Crystal record: La2YScGa4 (P4/mmm)

This crystal was built from LaScGa2 (P4/mmm) by replacing 50% of the Sc by Lu in an ordered pattern, then replacing Lu by Y.

VASP relaxed the cell in r2SCAN, with PBE PAW potentials (Sc_sv, Ga_d, Y_sv, La), a 500 eV cutoff, Gaussian smearing of 0.1 eV. That geometry also served for all-electron LDA (FLEUR). A copy was also relaxed with PBEsol (VASP) and the machine-learned potential PET-OMAD-S.

Computing times, on virtual CPUs of a shared Intel Xeon server
Method | k-points | One run
r2SCAN (VASP) | 7×7×5 | not given
PBEsol (VASP) | 7×7×5 | not given
LDA (FLEUR) | 7×7×5 | 3.9 min on 2 CPUs
mTASK (VASP) | 7×7×5 | not given
PET-OMAD-S | n/a | under 1 s on 1 CPU
One run is the wall time to compute the 8-atom cell from scratch, at fixed geometry with those k-points, plus any analysis of its bands, orbitals and charges, which differs between methods.

The density of states is a broadened average over interpolated bands, and can be 20% or more from the value at the Fermi level itself.

The crystal is tetragonal (P4/mmm). Its primitive cell in fractional coordinates:
a, b, c = 5.118, 5.118, 7.213 Å; α, β, γ = 90°, 90°, 90°
Y 0 0 0.5
Sc 0.5 0.5 0.5
Ga 0 0.5 0.2841
Ga 0.5 0 0.2841
Ga 0 0.5 0.7159
Ga 0.5 0 0.7159
La 0 0 0
La 0.5 0.5 0

Property | r2SCAN | PBEsol | PET-OMAD-S | LDA
Formation energy (eV/atom) | −0.645 | −0.601 | −0.607 | n/a
Volume per atom (Å³) | 23.62 | 22.70 | 22.58 | n/a
Bulk modulus (GPa) | n/a | n/a | 64 | n/a
Density of states at E_F (states/eV per atom) | 0.51 | 0.56 | n/a | 0.61

It has no band gap in r2SCAN. r2SCAN in the program GPAW has no result, as it didn't converge within the allowed steps.

At 0 K, PET-OMAD-S finds a vibration that is very soft or unstable.